Hexagonal Sr2Pd5Cd5 from first principles

The starting structure is that of SrAg5 (P6/mmm), with Ag replaced by equal parts of Pd and Cd in one ordered arrangement.

VASP relaxed the cell in PBE, with PBE PAW potentials (Sr_sv, Pd, Cd), a 450 eV cutoff, Gaussian smearing of 0.1 eV. A copy was also relaxed with the machine-learned potential PET-OMAD-S.

Computing times, on virtual CPUs of a shared server
Method | k-points | One run
PBE (VASP) | 7×7×4 | 2.9 min on 2 CPUs
rSCAN (VASP) | 7×7×4 | 4.3 min on 4 CPUs
PET-OMAD-S | n/a | under 1 s on 1 CPU
One run is the wall time to compute the 12-atom cell from scratch, at fixed geometry with those k-points, plus any analysis of its bands, orbitals and charges, which differs between methods.

The density of states is a broadened average over interpolated bands, and can be 20% or more from the value at the Fermi level itself. The k-mesh alone can make changes of about 3% in the density of states, so its trend here is hardly resolved.

The crystal is hexagonal (P-6m2). Its primitive cell in POSCAR format:
Sr2Pd5Cd5
1.0
2.8744 -4.9786 0
2.8744 4.9786 0
0 0 9.252
Sr Pd Cd
2 5 5
Direct
0 0 0.7973
0 0 0.2027
0.4953 0.9907 0
0.4953 0.5047 0
0.0093 0.5047 0
0.3333 0.6667 0.7518
0.3333 0.6667 0.2482
0.6667 0.3333 0.765
0.6667 0.3333 0.235
0.4978 0.9957 0.5
0.4978 0.5022 0.5
0.0043 0.5022 0.5

Property | Method and value
Formation energy (eV/atom) | PBE gives −0.417, PET-OMAD-S gives −0.425
Volume per atom (Å³) | PBE gives 22.07, PET-OMAD-S gives 20.73
Bulk modulus (GPa) | PET-OMAD-S gives 81
Density of states within 0.4 eV of E_F (states/eV per atom) | PBE gives 0.41
Shear modulus (GPa) | PET-OMAD-S gives 34
Highest phonon at Γ (cm⁻¹) | PET-OMAD-S gives 233

It has no band gap in PBE.

At 0 K, local-orbital PBEsol in the program SIESTA finds a vibration that is very soft or unstable.